Relaxed structures: Ba2CdSe2F2

In Ba2CdSe2F2, every Cd atom was replaced by Mg, Ca or Hg. Each began in the structure of Ba2CdSe2F2, and the atoms and the lattice relaxed within its symmetry.

Ba2CdSe2F2 (P-4m2), relaxed in MS0 (VASP):
{"group": "P-4m2", "cell": {"a": 4.298, "c": 9.568}, "sites": [["Ba", "2g", 0, 0.5, 0.3393], ["Cd", "1a", 0, 0, 0], ["F", "1c", 0.5, 0.5, 0.5], ["F", "1d", 0, 0, 0.5], ["Se", "2g", 0, 0.5, 0.8292]]}

Ba2MgSe2F2 (P-4m2), relaxed in PBEsol (VASP):
{"group": "P-4m2", "cell": {"a": 4.188, "c": 9.546}, "sites": [["Ba", "2g", 0, 0.5, 0.3378], ["F", "1c", 0.5, 0.5, 0.5], ["F", "1d", 0, 0, 0.5], ["Mg", "1a", 0, 0, 0], ["Se", "2g", 0, 0.5, 0.8351]]}

Ba2MgSe2F2 (P-4m2), relaxed in MS0 (VASP):
{"group": "P-4m2", "cell": {"a": 4.233, "c": 9.666}, "sites": [["Ba", "2g", 0, 0.5, 0.338], ["F", "1c", 0.5, 0.5, 0.5], ["F", "1d", 0, 0, 0.5], ["Mg", "1a", 0, 0, 0], ["Se", "2g", 0, 0.5, 0.8387]]}

Ba2MgSe2F2 (P-4m2), relaxed in HSE06 (VASP):
{"group": "P-4m2", "cell": {"a": 4.223, "c": 9.657}, "sites": [["Ba", "2g", 0, 0.5, 0.3375], ["F", "1c", 0.5, 0.5, 0.5], ["F", "1d", 0, 0, 0.5], ["Mg", "1a", 0, 0, 0], ["Se", "2g", 0, 0.5, 0.8384]]}

Ba2CaSe2F2 (P-4m2), relaxed in PBEsol (VASP):
{"group": "P-4m2", "cell": {"a": 4.233, "c": 10.166}, "sites": [["Ba", "2g", 0, 0.5, 0.3499], ["Ca", "1a", 0, 0, 0], ["F", "1c", 0.5, 0.5, 0.5], ["F", "1d", 0, 0, 0.5], ["Se", "2g", 0, 0.5, 0.8141]]}

Ba2CaSe2F2 (P-4m2), relaxed in MS0 (VASP):
{"group": "P-4m2", "cell": {"a": 4.3, "c": 10.307}, "sites": [["Ba", "2g", 0, 0.5, 0.3511], ["Ca", "1a", 0, 0, 0], ["F", "1c", 0.5, 0.5, 0.5], ["F", "1d", 0, 0, 0.5], ["Se", "2g", 0, 0.5, 0.8148]]}

Ba2CaSe2F2 (P-4m2), relaxed in HSE06 (VASP):
{"group": "P-4m2", "cell": {"a": 4.283, "c": 10.296}, "sites": [["Ba", "2g", 0, 0.5, 0.3503], ["Ca", "1a", 0, 0, 0], ["F", "1c", 0.5, 0.5, 0.5], ["F", "1d", 0, 0, 0.5], ["Se", "2g", 0, 0.5, 0.8155]]}

Ba2HgSe2F2 (P-4m2), relaxed in PBEsol (VASP) (doubtful: two programs disagree under PBEsol):
{"group": "P-4m2", "cell": {"a": 4.291, "c": 9.213}, "sites": [["Ba", "2g", 0, 0.5, 0.337], ["F", "1c", 0.5, 0.5, 0.5], ["F", "1d", 0, 0, 0.5], ["Hg", "1a", 0, 0, 0], ["Se", "2g", 0, 0.5, 0.8237]]}

Ba2HgSe2F2 (P-4m2), relaxed in WC (GPAW):
{"group": "P-4m2", "cell": {"a": 4.302, "c": 9.269}, "sites": [["Ba", "2g", 0, 0.5, 0.3367], ["F", "1c", 0.5, 0.5, 0.5], ["F", "1d", 0, 0, 0.5], ["Hg", "1a", 0, 0, 0], ["Se", "2g", 0, 0.5, 0.8242]]}

Ba2HgSe2F2 (P-4m2), relaxed in MS0 (VASP):
{"group": "P-4m2", "cell": {"a": 4.347, "c": 9.311}, "sites": [["Ba", "2g", 0, 0.5, 0.3372], ["F", "1c", 0.5, 0.5, 0.5], ["F", "1d", 0, 0, 0.5], ["Hg", "1a", 0, 0, 0], ["Se", "2g", 0, 0.5, 0.8279]]}

Ba2HgSe2F2 (P-4m2), relaxed in HSE06 (VASP):
{"group": "P-4m2", "cell": {"a": 4.316, "c": 9.461}, "sites": [["Ba", "2g", 0, 0.5, 0.3383], ["F", "1c", 0.5, 0.5, 0.5], ["F", "1d", 0, 0, 0.5], ["Hg", "1a", 0, 0, 0], ["Se", "2g", 0, 0.5, 0.8266]]}

Ba2MgSe2F2 (P-4m2), held on the lattice of Ba2CdSe2F2, relaxed in r2SCAN (VASP):
{"group": "P-4m2", "cell": {"a": 4.29, "c": 9.546}, "sites": [["Ba", "2g", 0, 0.5, 0.3384], ["F", "1c", 0.5, 0.5, 0.5], ["F", "1d", 0, 0, 0.5], ["Mg", "1a", 0, 0, 0], ["Se", "2g", 0, 0.5, 0.8383]]}

Ba2MgSe2F2 (P-4m2), held on the lattice of Ba2CdSe2F2, relaxed in PBEsol (VASP):
{"group": "P-4m2", "cell": {"a": 4.245, "c": 9.413}, "sites": [["Ba", "2g", 0, 0.5, 0.3383], ["F", "1c", 0.5, 0.5, 0.5], ["F", "1d", 0, 0, 0.5], ["Mg", "1a", 0, 0, 0], ["Se", "2g", 0, 0.5, 0.835]]}

Ba2MgSe2F2 (P-4m2), held on the lattice of Ba2CdSe2F2, relaxed in MS0 (VASP):
{"group": "P-4m2", "cell": {"a": 4.298, "c": 9.568}, "sites": [["Ba", "2g", 0, 0.5, 0.3388], ["F", "1c", 0.5, 0.5, 0.5], ["F", "1d", 0, 0, 0.5], ["Mg", "1a", 0, 0, 0], ["Se", "2g", 0, 0.5, 0.8387]]}

Ba2MgSe2F2 (P-4m2), held on the lattice of Ba2CdSe2F2, relaxed in HSE06 (VASP):
{"group": "P-4m2", "cell": {"a": 4.277, "c": 9.634}, "sites": [["Ba", "2g", 0, 0.5, 0.3385], ["F", "1c", 0.5, 0.5, 0.5], ["F", "1d", 0, 0, 0.5], ["Mg", "1a", 0, 0, 0], ["Se", "2g", 0, 0.5, 0.8385]]}
